Relaxed structures: TlGaSeTe

In TlGaSeTe, a fraction x of the Te atoms was replaced by S. Every composition used one cell of 8 atoms with 2 of these sites, and the atoms and the lattice relaxed.

TlGaSeTe (Fmmm), relaxed in PBEsol (VASP):
{"group": "Fmmm", "cell": {"a": 6.604, "b": 11.404, "c": 11.734}, "sites": [["Ga", "8g", 0.2369, 0, 0.5], ["Se", "8i", 0, 0, 0.3397], ["Te", "8h", 0, 0.1752, 0], ["Tl", "8f", 0.25, 0.25, 0.25]]}
